Relaxed structures: MgZnO2

In MgZnO2, one Zn atom in 9 (site 2 of 2) was replaced by Ga, Ag or In. All runs used one cell of 36 atoms, in which the atoms and the lattice relaxed.

MgZnO2 (C2/m), relaxed in TPSS (VASP):
{"group": "C2/m", "cell": {"a": 10.007, "b": 3.017, "c": 8.529, "beta": 115.21}, "sites": [["Mg", "2b", 0, 0.5, 0], ["Mg", "4i", 0.1695, 0, 0.833], ["O", "4i", 0.006, 0.5, 0.7554], ["O", "4i", 0.1657, 0, 0.0802], ["O", "4i", 0.1678, 0, 0.5859], ["Zn", "2d", 0, 0.5, 0.5], ["Zn", "4i", 0.1631, 0, 0.3326]]}

Ga substituting for Zn (site 2 of 2) in MgZnO2 (C2/m), 1 in 9, relaxed in PBEsol (VASP):
{"group": "C2/m", "cell": {"a": 10.005, "b": 9.043, "c": 8.523, "beta": 115.33}, "sites": [["Ga", "2d", 0, 0.5, 0.5], ["Mg", "2b", 0, 0.5, 0], ["Mg", "4g", 0, 0.166, 0], ["Mg", "4i", 0.169, 0, 0.8327], ["Mg", "8j", 0.1703, 0.3328, 0.834], ["O", "4i", 0.0069, 0.5, 0.7487], ["O", "4i", 0.166, 0, 0.0796], ["O", "4i", 0.1698, 0, 0.5871], ["O", "8j", 0.005, 0.1675, 0.7559], ["O", "8j", 0.1598, 0.3409, 0.5811], ["O", "8j", 0.1653, 0.3338, 0.08], ["Zn", "4h", 0, 0.1641, 0.5], ["Zn", "4i", 0.1604, 0, 0.331], ["Zn", "8j", 0.1637, 0.3322, 0.3311]]}

Ag substituting for Zn (site 2 of 2) in MgZnO2 (C2/m), 1 in 9, spin-polarized, relaxed in PBEsol (VASP):
{"group": "C2/m", "cell": {"a": 9.971, "b": 8.989, "c": 8.657, "beta": 115.64}, "sites": [["Ag", "2d", 0, 0.5, 0.5], ["Mg", "2b", 0, 0.5, 0], ["Mg", "4g", 0, 0.1669, 0], ["Mg", "4i", 0.17, 0, 0.8331], ["Mg", "8j", 0.1696, 0.3336, 0.8352], ["O", "4i", 0.0045, 0.5, 0.7729], ["O", "4i", 0.1655, 0, 0.0798], ["O", "4i", 0.168, 0, 0.5851], ["O", "8j", 0.0047, 0.1668, 0.7538], ["O", "8j", 0.1672, 0.3318, 0.0802], ["O", "8j", 0.1748, 0.3263, 0.5908], ["Zn", "4h", 0, 0.1658, 0.5], ["Zn", "4i", 0.1615, 0, 0.3312], ["Zn", "8j", 0.1603, 0.3355, 0.328]]}

In substituting for Zn (site 2 of 2) in MgZnO2 (C2/m), 1 in 9, relaxed in PBEsol (VASP):
{"group": "C2/m", "cell": {"a": 10.045, "b": 9.089, "c": 8.599, "beta": 115.16}, "sites": [["In", "2d", 0, 0.5, 0.5], ["Mg", "2b", 0, 0.5, 0], ["Mg", "4g", 0, 0.1659, 0], ["Mg", "4i", 0.1698, 0, 0.8331], ["Mg", "8j", 0.1718, 0.3315, 0.8375], ["O", "4i", 0.0069, 0.5, 0.7605], ["O", "4i", 0.1656, 0, 0.0793], ["O", "4i", 0.1697, 0, 0.5865], ["O", "8j", 0.0063, 0.1671, 0.7563], ["O", "8j", 0.1653, 0.3334, 0.0789], ["O", "8j", 0.1708, 0.3303, 0.5892], ["Zn", "4h", 0, 0.1617, 0.5], ["Zn", "4i", 0.1574, 0, 0.3292], ["Zn", "8j", 0.1642, 0.3312, 0.3282]]}

In substituting for Zn (site 2 of 2) in MgZnO2 (C2/m), 1 in 9, relaxed in TPSS (VASP):
{"group": "C2/m", "cell": {"a": 10.097, "b": 9.133, "c": 8.647, "beta": 115.09}, "sites": [["In", "2d", 0, 0.5, 0.5], ["Mg", "2b", 0, 0.5, 0], ["Mg", "4g", 0, 0.1659, 0], ["Mg", "4i", 0.1701, 0, 0.8336], ["Mg", "8j", 0.1721, 0.3315, 0.838], ["O", "4i", 0.0076, 0.5, 0.7611], ["O", "4i", 0.1655, 0, 0.0792], ["O", "4i", 0.17, 0, 0.5874], ["O", "8j", 0.007, 0.1672, 0.7571], ["O", "8j", 0.1652, 0.3334, 0.0788], ["O", "8j", 0.171, 0.3304, 0.59], ["Zn", "4h", 0, 0.1618, 0.5], ["Zn", "4i", 0.1574, 0, 0.3298], ["Zn", "8j", 0.1639, 0.3312, 0.3287]]}
